Relaxed structures: Zr3SiO

Films of Zr3SiO with (100) faces were cut to different thicknesses. Each has the bulk's composition, and bare surfaces. Indices refer to the conventional cell of the ordered crystal (Cmcm). The in-plane lattice was held at the bulk's, and all atoms relaxed.

The (100) surface of Zr3SiO (Cmcm), 3.5 Å film, relaxed in r2SCAN:
20
Lattice="11.0563 0 0 0 8.5068 0 0 0 14.7425" pbc="T T F"
Zr 9.071 0.435 6.173
Zr 9.071 3.818 6.173
Zr 1.985 4.689 6.173
Zr 1.985 8.071 6.173
O 0 0 6.599
Si 2.985 2.127 6.575
O 0 4.253 6.599
Si 8.072 6.38 6.575
Zr 0.339 2.127 7.323
Zr 10.718 6.38 7.323
Zr 5.867 2.127 7.42
Zr 5.19 6.38 7.42
O 5.528 0 8.144
O 5.528 4.253 8.144
Si 8.513 2.127 8.167
Si 2.543 6.38 8.167
Zr 3.543 0.435 8.569
Zr 3.543 3.818 8.569
Zr 7.513 4.689 8.569
Zr 7.513 8.071 8.569

The (100) surface of Zr3SiO (Cmcm), 3.5 Å film, relaxed in PBEsol:
20
Lattice="10.8894 0 0 0 8.4665 0 0 0 14.7425" pbc="T T F"
Zr 8.91 0.432 6.169
Zr 8.91 3.801 6.169
Zr 1.979 4.666 6.169
Zr 1.979 8.034 6.169
O 0 0 6.565
Si 2.965 2.117 6.585
O 0 4.233 6.565
Si 7.924 6.35 6.585
Zr 0.332 2.117 7.303
Zr 10.558 6.35 7.303
Zr 5.777 2.117 7.44
Zr 5.113 6.35 7.44
O 5.445 0 8.177
Si 8.41 2.117 8.158
O 5.445 4.233 8.177
Si 2.48 6.35 8.158
Zr 3.466 0.432 8.573
Zr 3.466 3.801 8.573
Zr 7.424 4.666 8.573
Zr 7.424 8.034 8.573

The (100) surface of Zr3SiO (Cmcm), 5.2 Å film, relaxed in r2SCAN:
30
Lattice="11.0563 0 0 0 8.5068 0 0 0 16.485" pbc="T T F"
Si 2.718 2.127 6.3
Si 8.339 6.38 6.3
Zr 9.567 0.36 6.65
Zr 5.977 2.127 6.689
Zr 9.567 3.894 6.65
Zr 1.49 4.613 6.65
Zr 5.079 6.38 6.689
Zr 1.49 8.147 6.65
O 5.528 0 6.773
O 5.528 4.253 6.773
O 0 0 8.243
Zr 3.896 0.456 8.243
Zr 0.727 2.127 8.243
Si 8.166 2.127 8.243
Zr 3.896 3.797 8.243
O 0 4.253 8.243
Zr 7.16 4.709 8.243
Si 2.89 6.38 8.243
Zr 10.329 6.38 8.243
Zr 7.16 8.051 8.243
O 5.528 0 9.712
O 5.528 4.253 9.712
Zr 9.567 0.36 9.835
Zr 5.977 2.127 9.796
Zr 9.567 3.894 9.835
Zr 1.49 4.613 9.835
Zr 5.079 6.38 9.796
Zr 1.49 8.147 9.835
Si 2.718 2.127 10.185
Si 8.339 6.38 10.185

The (100) surface of Zr3SiO (Cmcm), 5.2 Å film, relaxed in PBEsol:
30
Lattice="10.8894 0 0 0 8.4665 0 0 0 16.485" pbc="T T F"
Si 2.664 2.117 6.325
Si 8.225 6.35 6.325
Zr 9.423 0.361 6.669
Zr 5.878 2.117 6.696
Zr 9.423 3.872 6.669
Zr 1.466 4.594 6.669
Zr 5.012 6.35 6.696
Zr 1.466 8.106 6.669
O 5.445 0 6.759
O 5.445 4.233 6.759
O 0 0 8.243
Zr 3.842 0.449 8.243
Zr 0.683 2.117 8.243
Si 8.055 2.117 8.243
Zr 3.842 3.784 8.243
O 0 4.233 8.243
Zr 7.047 4.683 8.243
Si 2.834 6.35 8.243
Zr 10.207 6.35 8.243
Zr 7.047 8.017 8.243
O 5.445 0 9.726
O 5.445 4.233 9.726
Zr 9.423 0.361 9.816
Zr 5.878 2.117 9.789
Zr 9.423 3.872 9.816
Zr 1.466 4.594 9.816
Zr 5.012 6.35 9.789
Zr 1.466 8.106 9.816
Si 2.664 2.117 10.16
Si 8.225 6.35 10.16

The (100) surface of Zr3SiO (Cmcm), 7.0 Å film, relaxed in r2SCAN:
40
Lattice="11.0563 0 0 0 8.5068 0 0 0 18.2276" pbc="T T F"
Si 2.769 2.127 6.377
Si 8.287 6.38 6.377
Zr 9.556 0.324 6.615
Zr 5.928 2.127 6.6
Zr 9.556 3.929 6.615
Zr 1.5 4.578 6.615
Zr 5.128 6.38 6.6
Zr 1.5 8.183 6.615
O 5.528 0 6.806
O 5.528 4.253 6.806
Si 8.169 2.127 8.05
Si 2.888 6.38 8.05
O 0 0 8.243
O 0 4.253 8.243
Zr 3.946 0.481 8.252
Zr 0.705 2.127 8.259
Zr 3.946 3.772 8.252
Zr 7.11 4.734 8.252
Zr 10.352 6.38 8.259
Zr 7.11 8.026 8.252
O 5.528 0 9.984
Zr 9.474 0.481 9.975
Zr 6.233 2.127 9.968
Zr 9.474 3.772 9.975
O 5.528 4.253 9.984
Zr 1.582 4.734 9.975
Zr 4.823 6.38 9.968
Zr 1.582 8.026 9.975
Si 2.64 2.127 10.177
Si 8.416 6.38 10.177
O 0 0 11.422
O 0 4.253 11.422
Zr 4.028 0.324 11.612
Zr 0.4 2.127 11.628
Zr 4.028 3.929 11.612
Zr 7.028 4.578 11.612
Zr 10.657 6.38 11.628
Zr 7.028 8.183 11.612
Si 8.297 2.127 11.85
Si 2.759 6.38 11.85

The (100) surface of Zr3SiO (Cmcm), 7.0 Å film, relaxed in PBEsol:
40
Lattice="10.8894 0 0 0 8.4665 0 0 0 18.2276" pbc="T T F"
Si 2.71 2.117 6.398
Si 8.18 6.35 6.398
Zr 9.413 0.329 6.645
Zr 5.857 2.117 6.603
Zr 9.413 3.904 6.645
Zr 1.476 4.562 6.645
Zr 5.032 6.35 6.603
Zr 1.476 8.137 6.645
O 5.445 0 6.782
O 5.445 4.233 6.782
Si 8.071 2.117 8.085
Si 2.818 6.35 8.085
Zr 3.892 0.477 8.245
Zr 3.892 3.756 8.245
Zr 6.997 4.71 8.245
Zr 6.997 7.989 8.245
O 0 0 8.254
Zr 0.663 2.117 8.281
O 0 4.233 8.254
Zr 10.227 6.35 8.281
Zr 6.107 2.117 9.946
Zr 4.782 6.35 9.946
O 5.445 0 9.973
Zr 9.337 0.477 9.983
Zr 9.337 3.756 9.983
O 5.445 4.233 9.973
Zr 1.553 4.71 9.983
Zr 1.553 7.989 9.983
Si 2.626 2.117 10.142
Si 8.263 6.35 10.142
O 0 0 11.445
O 0 4.233 11.445
Zr 3.969 0.329 11.583
Zr 0.412 2.117 11.624
Zr 3.969 3.904 11.583
Zr 6.921 4.562 11.583
Zr 10.477 6.35 11.624
Zr 6.921 8.137 11.583
Si 8.154 2.117 11.829
Si 2.735 6.35 11.829
